Relaxed structures: Ge2SeTe

In Ge2SeTe, every Ge atom was replaced by Cd, Sn or Pb. Each began in the structure of Ge2SeTe, and the atoms and the lattice relaxed within its symmetry.

Ge2SeTe (R-3m), unstable to distortion according to a learned potential, relaxed in PBE (VASP):
{"group": "R-3m", "cell": {"a": 4.131, "c": 20.181}, "sites": [["Ge", "6c", 0, 0, 0.2446], ["Se", "3b", 0, 0, 0.5], ["Te", "3a", 0, 0, 0]]}

Ge2SeTe (R-3m), unstable to distortion according to a learned potential, relaxed in LDA (CP2K):
{"group": "R-3m", "cell": {"a": 4.038, "c": 19.687}, "sites": [["Ge", "6c", 0, 0, 0.2443], ["Se", "3b", 0, 0, 0.5], ["Te", "3a", 0, 0, 0]]}

Cd2SeTe (R-3m), unstable to distortion according to a learned potential, relaxed in PBE (VASP):
{"group": "R-3m", "cell": {"a": 4.177, "c": 20.841}, "sites": [["Cd", "6c", 0, 0, 0.2442], ["Se", "3b", 0, 0, 0.5], ["Te", "3a", 0, 0, 0]]}

Sn2SeTe (R-3m), relaxed in PBE (VASP):
{"group": "R-3m", "cell": {"a": 4.411, "c": 21.56}, "sites": [["Se", "3b", 0, 0, 0.5], ["Sn", "6c", 0, 0, 0.2445], ["Te", "3a", 0, 0, 0]]}

Pb2SeTe (R-3m), relaxed in PBE (VASP):
{"group": "R-3m", "cell": {"a": 4.517, "c": 22.15}, "sites": [["Pb", "6c", 0, 0, 0.2447], ["Se", "3b", 0, 0, 0.5], ["Te", "3a", 0, 0, 0]]}

Sn2SeTe (R-3m), held on the lattice of Ge2SeTe, relaxed in PBE (VASP):
{"group": "R-3m", "cell": {"a": 4.132, "c": 20.188}, "sites": [["Se", "3b", 0, 0, 0.5], ["Sn", "6c", 0, 0, 0.244], ["Te", "3a", 0, 0, 0]]}

Sn2SeTe (R-3m), held on the lattice of Ge2SeTe, relaxed in LDA (CP2K):
{"group": "R-3m", "cell": {"a": 4.039, "c": 19.69}, "sites": [["Se", "3b", 0, 0, 0.5], ["Sn", "6c", 0, 0, 0.2439], ["Te", "3a", 0, 0, 0]]}
